Relaxed structures: Si4GeSn3

One point defect at a time was put into Si4GeSn3: Si vacancy (site 3 of 3); Ge vacancy; Si-on-Sn antisite (next to 1 Ge, 2 Si and 1 Sn). The perfect cell has 32 atoms. Its lattice was held, and the atoms relaxed.

A neutral Si vacancy (site 3 of 3) in Si4GeSn3 (Pmm2), 32-atom cell, relaxed in r2SCAN:
{"group": "Fmm2", "cell": {"a": 16.505, "b": 16.678, "c": 11.858}, "sites": [["Ge", "16e", 0.2497, 0.1244, 0.6148], ["Si", "4a", 0, 0, 0.4874], ["Si", "8b", 0.25, 0.25, 0.0011], ["Si", "8c", 0, 0.2464, 0.9878], ["Si", "8d", 0.1254, 0, 0.3838], ["Si", "8d", 0.1271, 0, 0.9089], ["Si", "8d", 0.2452, 0, 0.5022], ["Si", "16e", 0.1265, 0.2483, 0.3853], ["Sn", "8c", 0, 0.0992, 0.0774], ["Sn", "8c", 0, 0.1264, 0.6188], ["Sn", "16e", 0.1232, 0.1234, 0.2494], ["Sn", "16e", 0.1316, 0.1213, 0.7673]]}

A neutral Si vacancy (site 3 of 3) in Si4GeSn3 (Pmm2), 32-atom cell, relaxed in PBEsol:
{"group": "Fmm2", "cell": {"a": 16.431, "b": 16.654, "c": 11.815}, "sites": [["Ge", "16e", 0.2495, 0.1242, 0.1144], ["Si", "4a", 0, 0, 0.4878], ["Si", "8b", 0.25, 0.25, 0.0012], ["Si", "8c", 0, 0.2461, 0.9894], ["Si", "8d", 0.1234, 0, 0.9122], ["Si", "8d", 0.1254, 0, 0.3834], ["Si", "8d", 0.2463, 0, 0.5013], ["Si", "16e", 0.1263, 0.2483, 0.3858], ["Sn", "8c", 0, 0.096, 0.0706], ["Sn", "8c", 0, 0.1263, 0.6194], ["Sn", "16e", 0.1207, 0.1237, 0.249], ["Sn", "16e", 0.1323, 0.1206, 0.7687]]}

A neutral Ge vacancy in Si4GeSn3 (Pmm2), 32-atom cell, relaxed in r2SCAN:
{"group": "Fmm2", "cell": {"a": 16.505, "b": 16.678, "c": 11.858}, "sites": [["Ge", "4a", 0, 0, 0.9899], ["Ge", "8c", 0, 0.2492, 0.9872], ["Si", "8c", 0, 0.1239, 0.8786], ["Si", "8c", 0, 0.1275, 0.3796], ["Si", "16e", 0.1199, 0.1223, 0.7614], ["Si", "16e", 0.1206, 0.1256, 0.2626], ["Si", "16e", 0.2493, 0.1237, 0.3591], ["Sn", "8b", 0.25, 0.25, 0.4859], ["Sn", "8d", 0.0908, 0, 0.6246], ["Sn", "8d", 0.124, 0, 0.1325], ["Sn", "8d", 0.2365, 0, 0.4909], ["Sn", "16e", 0.1189, 0.2485, 0.6331]]}

A neutral Ge vacancy in Si4GeSn3 (Pmm2), 32-atom cell, relaxed in PBEsol:
{"group": "Fmm2", "cell": {"a": 16.431, "b": 16.654, "c": 11.815}, "sites": [["Ge", "4a", 0, 0, 0.9897], ["Ge", "8c", 0, 0.2493, 0.985], ["Si", "8c", 0, 0.1228, 0.3862], ["Si", "8c", 0, 0.1234, 0.8773], ["Si", "16e", 0.1196, 0.1252, 0.2647], ["Si", "16e", 0.1199, 0.1214, 0.7596], ["Si", "16e", 0.2496, 0.1238, 0.3582], ["Sn", "8b", 0.25, 0.25, 0.4862], ["Sn", "8d", 0.0901, 0, 0.6197], ["Sn", "8d", 0.1238, 0, 0.1338], ["Sn", "8d", 0.2376, 0, 0.4901], ["Sn", "16e", 0.118, 0.2492, 0.6342]]}

A neutral Si-on-Sn antisite (next to 1 Ge, 2 Si and 1 Sn) in Si4GeSn3 (Pmm2), 32-atom cell, relaxed in r2SCAN:
32
Lattice="0 8.2527 -5.9289 0 -8.2527 -5.9289 -8.3388 0 5.9289" pbc="T T T"
Si -4.176 0.027 -8.84
Ge -2.062 0.015 -7.568
Sn -2.051 -6.286 -5.843
Sn -2.083 -1.964 -5.847
Sn -6.254 -1.937 -5.836
Si -6.254 1.954 -5.841
Sn -2.119 1.967 -5.843
Sn -2.087 6.288 -5.847
Si -8.201 2.002 -4.424
Si -4.307 2.002 -4.424
Si -4.152 -6.243 -4.306
Si -8.329 -2.026 -4.3
Si -4.179 -2.026 -4.3
Si -0.017 2.01 -4.306
Si -4.183 6.261 -4.298
Si -4.203 4.111 -3.177
Si -4.187 -4.148 -3.097
Si -8.309 0.01 -2.984
Si -4.199 0.01 -2.984
Sn -2.057 -4.139 -1.644
Ge -6.254 -0.015 -1.632
Ge -2.107 0.015 -1.639
Sn -6.254 4.144 -1.62
Sn -2.112 4.114 -1.644
Ge -6.254 -8.129 -1.509
Sn -6.254 -4.248 -1.51
Sn -6.254 -1.982 0.085
Sn -6.254 1.96 0.085
Si -8.326 -1.991 1.631
Si -8.306 -4.141 2.752
Si -8.321 4.105 2.832
Si -8.332 0.027 3.018

A neutral Si-on-Sn antisite (next to 1 Ge, 2 Si and 1 Sn) in Si4GeSn3 (Pmm2), 32-atom cell, relaxed in PBEsol:
32
Lattice="0 8.2156 -5.9073 0 -8.2156 -5.9073 -8.3272 0 5.9073" pbc="T T T"
Si -4.172 0.026 -8.807
Ge -2.059 0.017 -7.549
Sn -2.046 -6.26 -5.814
Sn -2.079 -1.952 -5.822
Sn -6.245 -1.924 -5.81
Si -6.245 1.942 -5.817
Sn -2.118 1.955 -5.814
Sn -2.084 6.264 -5.822
Si -8.186 1.991 -4.408
Si -4.304 1.991 -4.408
Si -4.146 -6.216 -4.288
Si -8.319 -2.017 -4.283
Si -4.172 -2.017 -4.283
Si -0.017 2 -4.288
Si -4.176 6.234 -4.281
Si -4.198 4.091 -3.168
Si -4.183 -4.129 -3.085
Si -8.298 0.012 -2.976
Si -4.193 0.012 -2.976
Sn -2.053 -4.121 -1.641
Ge -6.245 -0.014 -1.635
Ge -2.105 0.017 -1.642
Sn -6.245 4.126 -1.615
Sn -2.111 4.095 -1.641
Ge -6.245 -8.09 -1.513
Sn -6.245 -4.231 -1.503
Sn -6.245 -1.969 0.088
Sn -6.245 1.948 0.09
Si -8.315 -1.981 1.627
Si -8.293 -4.125 2.739
Si -8.308 4.087 2.823
Si -8.319 0.026 3.008
